Mo3WO12 (P1)

Mo3WO12 was built from WO3 (P-1) by replacing 75% of the W by Mo in an ordered pattern.

How was it computed?
We optimised the atoms and lattice with plane-wave PBEsol in Quantum ESPRESSO. We then ran the hybrid B3LYP (VASP) on the result. For comparison we relaxed it with PBE+rVV10L+U (VASP; U = 3.5 eV on Mo d).

Computing times, on virtual CPUs of a shared server
Method | k-points | One run
PBEsol (Quantum ESPRESSO) | 5×5×3 | 3.7 min on 16 CPUs
PBE+rVV10L+U (VASP) | 5×5×3 | not given
mBJ (VASP) | 5×5×3 | not given
B3LYP (VASP) | 3×3×2 | not given
One run is the wall time to compute the 16-atom cell from scratch, at fixed geometry with those k-points, plus any analysis of its bands, orbitals and charges, which differs between methods.

Spin-orbit coupling is left out of the properties listed below, though the crystal holds W. In PBE+rVV10L+U, the conduction edge lies off the points of symmetry and was only roughly located, which at times puts the electron mass 10% or more off.

Where are the atoms?
The crystal is triclinic (P1). Its primitive cell in POSCAR format:
Mo3WO12
1.0
-0.0035 -0.0735 5.29
5.211 0.0051 -0.0035
0.007 7.7528 -0.0573
O Mo W
12 3 1
Direct
0.7537 0.8061 0.5054
0.2477 0.1933 0.4943
0.2477 0.3059 0.9929
0.7514 0.6899 0.0049
0.0412 0.9622 0.7804
0.9637 0.0301 0.2205
0.4671 0.5316 0.7195
0.5269 0.4721 0.2797
0.5335 0.0312 0.7791
0.4731 0.9706 0.2217
0.959 0.4628 0.7186
0.0348 0.5305 0.2797
0.2426 0.2786 0.7119
0.7552 0.7287 0.2888
0.7566 0.7779 0.7895
0.2459 0.2287 0.2132

What does the calculation predict?
Property | Method and value
Band gap (eV) | PBEsol gives 1.61, B3LYP gives 3.16, PBE+rVV10L+U gives 1.82
Formation energy (eV/atom) | PBEsol gives −2.038
Volume per atom (Å³) | PBEsol gives 13.36, PBE+rVV10L+U gives 13.38
Harmonic-mean electron mass (m_e) | PBE+rVV10L+U gives 0.822

In PBEsol the gap is nearly direct; the valence edge is mainly O p; the conduction edge is mainly Mo d. mBJ in the program VASP disagrees on the harmonic-mean electron mass, giving 1.050 m_e.

What is known of its stability?
At 0 K, the machine-learned potential PET-OMat-S finds no imaginary vibration in a supercell of 64 atoms.